Relaxed structures: Hf2Zr2Se7Te

In Hf2Zr2Se7Te, every Hf atom was replaced by Ti, V, Nb or Sn. Each began in the structure of Hf2Zr2Se7Te, and the atoms and the lattice relaxed within its symmetry.

Hf2Zr2Se7Te (Pm), relaxed in r2SCAN+D3(BJ) (VASP):
{"group": "Pm", "cell": {"a": 6.563, "b": 3.793, "c": 12.595, "beta": 90.13}, "sites": [["Hf", "1a", 0.0013, 0, 0.9967], ["Hf", "1a", 0.0036, 0, 0.5093], ["Se", "1a", 0.3297, 0, 0.384], ["Se", "1a", 0.3299, 0, 0.8724], ["Se", "1a", 0.6699, 0, 0.119], ["Se", "1a", 0.6711, 0, 0.6294], ["Se", "1b", 0.1608, 0.5, 0.6304], ["Se", "1b", 0.1662, 0.5, 0.1194], ["Se", "1b", 0.8376, 0.5, 0.8739], ["Te", "1b", 0.8329, 0.5, 0.3618], ["Zr", "1b", 0.496, 0.5, 0.5082], ["Zr", "1b", 0.501, 0.5, 0.9955]]}

Ti2Zr2Se7Te (Pm), relaxed in rev-vdW-DF2 (VASP):
{"group": "Pm", "cell": {"a": 6.366, "b": 3.667, "c": 12.336, "beta": 90.0}, "sites": [["Se", "1a", 0.3213, 0, 0.8667], ["Se", "1a", 0.3237, 0, 0.3777], ["Se", "1a", 0.6783, 0, 0.1244], ["Se", "1a", 0.6809, 0, 0.6343], ["Se", "1b", 0.1513, 0.5, 0.6321], ["Se", "1b", 0.158, 0.5, 0.1214], ["Se", "1b", 0.847, 0.5, 0.8723], ["Te", "1b", 0.8417, 0.5, 0.3596], ["Ti", "1a", 0.0003, 0, 0.9972], ["Ti", "1a", 0.0043, 0, 0.5095], ["Zr", "1b", 0.493, 0.5, 0.5095], ["Zr", "1b", 0.5002, 0.5, 0.9952]]}

V2Zr2Se7Te (Pm), spin-polarized, relaxed in rev-vdW-DF2 (VASP):
{"group": "Pm", "cell": {"a": 6.252, "b": 3.598, "c": 12.254, "beta": 90.22}, "sites": [["Se", "1a", 0.3179, 0, 0.8642], ["Se", "1a", 0.3227, 0, 0.3738], ["Se", "1a", 0.6802, 0, 0.1277], ["Se", "1a", 0.6844, 0, 0.6363], ["Se", "1b", 0.1457, 0.5, 0.6324], ["Se", "1b", 0.1533, 0.5, 0.1218], ["Se", "1b", 0.8513, 0.5, 0.8721], ["Te", "1b", 0.8466, 0.5, 0.3601], ["V", "1a", 0, 0, 0.9982], ["V", "1a", 0.0068, 0, 0.5085], ["Zr", "1b", 0.4905, 0.5, 0.5097], ["Zr", "1b", 0.5005, 0.5, 0.9951]]}

Nb2Zr2Se7Te (Pm), relaxed in rev-vdW-DF2 (VASP):
{"group": "Pm", "cell": {"a": 6.28, "b": 3.617, "c": 12.528, "beta": 90.11}, "sites": [["Nb", "1a", 0, 0, 0.9977], ["Nb", "1a", 0.0041, 0, 0.5073], ["Se", "1a", 0.324, 0, 0.8646], ["Se", "1a", 0.3286, 0, 0.3742], ["Se", "1a", 0.6737, 0, 0.1278], ["Se", "1a", 0.6767, 0, 0.6372], ["Se", "1b", 0.1576, 0.5, 0.6372], ["Se", "1b", 0.1616, 0.5, 0.1271], ["Se", "1b", 0.8411, 0.5, 0.8672], ["Te", "1b", 0.8382, 0.5, 0.3557], ["Zr", "1b", 0.4942, 0.5, 0.5085], ["Zr", "1b", 0.5001, 0.5, 0.9956]]}

Sn2Zr2Se7Te (Pm), relaxed in rev-vdW-DF2 (VASP):
{"group": "Pm", "cell": {"a": 6.875, "b": 3.791, "c": 12.368, "beta": 91.43}, "sites": [["Se", "1a", 0.3324, 0, 0.8676], ["Se", "1a", 0.3459, 0, 0.3784], ["Se", "1a", 0.6583, 0, 0.1235], ["Se", "1a", 0.6763, 0, 0.6309], ["Se", "1b", 0.1727, 0.5, 0.6364], ["Se", "1b", 0.1823, 0.5, 0.126], ["Se", "1b", 0.8239, 0.5, 0.8719], ["Sn", "1a", 0.0152, 0, 0.4999], ["Sn", "1a", 0.998, 0, 0.001], ["Te", "1b", 0.8081, 0.5, 0.3548], ["Zr", "1b", 0.4905, 0.5, 0.5166], ["Zr", "1b", 0.4964, 0.5, 0.9928]]}

V2Zr2Se7Te (Pm), held on the lattice of Hf2Zr2Se7Te, spin-polarized, relaxed in r2SCAN+D3(BJ) (VASP):
{"group": "Pm", "cell": {"a": 6.56, "b": 3.796, "c": 12.594, "beta": 90.14}, "sites": [["Se", "1a", 0.3194, 0, 0.8757], ["Se", "1a", 0.329, 0, 0.3851], ["Se", "1a", 0.6763, 0, 0.1171], ["Se", "1a", 0.6844, 0, 0.6243], ["Se", "1b", 0.1483, 0.5, 0.6223], ["Se", "1b", 0.1505, 0.5, 0.1112], ["Se", "1b", 0.8475, 0.5, 0.8824], ["Te", "1b", 0.8502, 0.5, 0.3687], ["V", "1a", 0.008, 0, 0.5094], ["V", "1a", 0.9975, 0, 0.9977], ["Zr", "1b", 0.4903, 0.5, 0.5105], ["Zr", "1b", 0.4985, 0.5, 0.9955]]}

V2Zr2Se7Te (Pm), held on the lattice of Hf2Zr2Se7Te, spin-polarized, relaxed in rev-vdW-DF2 (VASP):
{"group": "Pm", "cell": {"a": 6.522, "b": 3.769, "c": 12.545, "beta": 90.11}, "sites": [["Se", "1a", 0.319, 0, 0.8735], ["Se", "1a", 0.325, 0, 0.382], ["Se", "1a", 0.6794, 0, 0.1204], ["Se", "1a", 0.6854, 0, 0.6263], ["Se", "1b", 0.1452, 0.5, 0.6239], ["Se", "1b", 0.1517, 0.5, 0.1137], ["Se", "1b", 0.8527, 0.5, 0.8809], ["Te", "1b", 0.8493, 0.5, 0.3665], ["V", "1a", 0.0107, 0, 0.5079], ["V", "1a", 0.9925, 0, 0.001], ["Zr", "1b", 0.4908, 0.5, 0.5101], ["Zr", "1b", 0.4984, 0.5, 0.994]]}
